Relaxed structures: CsH2I

In CsH2I, every Cs atom was replaced by K or Rb. Each began in the structure of CsH2I, and the atoms and the lattice relaxed within its symmetry.

CsH2I (Pmmn), relaxed in optB88-vdW (VASP):
{"group": "Pmmn", "origin": 2, "cell": {"a": 5.43, "b": 5.585, "c": 7.999}, "sites": [["Cs", "2a", 0.25, 0.25, 0.7534], ["H", "4e", 0.25, 0.6828, 0.4704], ["I", "2a", 0.25, 0.25, 0.2259]]}

KH2I (Pmmn), relaxed in r2SCAN (our DFT code):
{"group": "Pmmn", "origin": 2, "cell": {"a": 4.908, "b": 4.997, "c": 10.587}, "sites": [["H", "4e", 0.25, 0.6756, 0.4527], ["I", "2a", 0.25, 0.25, 0.1705], ["K", "2a", 0.25, 0.25, 0.8379]]}

KH2I (Pmmn), relaxed in PBEsol (our DFT code):
{"group": "Pmmn", "origin": 2, "cell": {"a": 4.825, "b": 4.961, "c": 10.322}, "sites": [["H", "4e", 0.25, 0.6732, 0.4375], ["I", "2a", 0.25, 0.25, 0.1728], ["K", "2a", 0.25, 0.25, 0.836]]}

RbH2I (Pmmn), relaxed in r2SCAN (our DFT code):
{"group": "Pmmn", "origin": 2, "cell": {"a": 5.087, "b": 5.277, "c": 9.637}, "sites": [["H", "4e", 0.25, 0.6794, 0.461], ["I", "2a", 0.25, 0.25, 0.1896], ["Rb", "2a", 0.25, 0.25, 0.8093]]}

RbH2I (Pmmn), relaxed in PBEsol (our DFT code):
{"group": "Pmmn", "origin": 2, "cell": {"a": 4.987, "b": 5.223, "c": 10.15}, "sites": [["H", "4e", 0.25, 0.6769, 0.4216], ["I", "2a", 0.25, 0.25, 0.1791], ["Rb", "2a", 0.25, 0.25, 0.8234]]}

RbH2I (Pmmn), held on the lattice of CsH2I, relaxed in r2SCAN (our DFT code):
{"group": "Pmmn", "origin": 2, "cell": {"a": 5.501, "b": 5.693, "c": 8.1}, "sites": [["H", "4e", 0.25, 0.6845, 0.4585], ["I", "2a", 0.25, 0.25, 0.2202], ["Rb", "2a", 0.25, 0.25, 0.7657]]}

RbH2I (Pmmn), held on the lattice of CsH2I, relaxed in PBEsol (our DFT code):
{"group": "Pmmn", "origin": 2, "cell": {"a": 5.393, "b": 5.6, "c": 7.87}, "sites": [["H", "4e", 0.25, 0.6814, 0.4485], ["I", "2a", 0.25, 0.25, 0.225], ["Rb", "2a", 0.25, 0.25, 0.7629]]}

RbH2I (Pmmn), held on the lattice of CsH2I, relaxed in optB88-vdW (VASP):
{"group": "Pmmn", "origin": 2, "cell": {"a": 5.43, "b": 5.585, "c": 7.997}, "sites": [["H", "4e", 0.25, 0.6828, 0.4656], ["I", "2a", 0.25, 0.25, 0.2198], ["Rb", "2a", 0.25, 0.25, 0.7627]]}
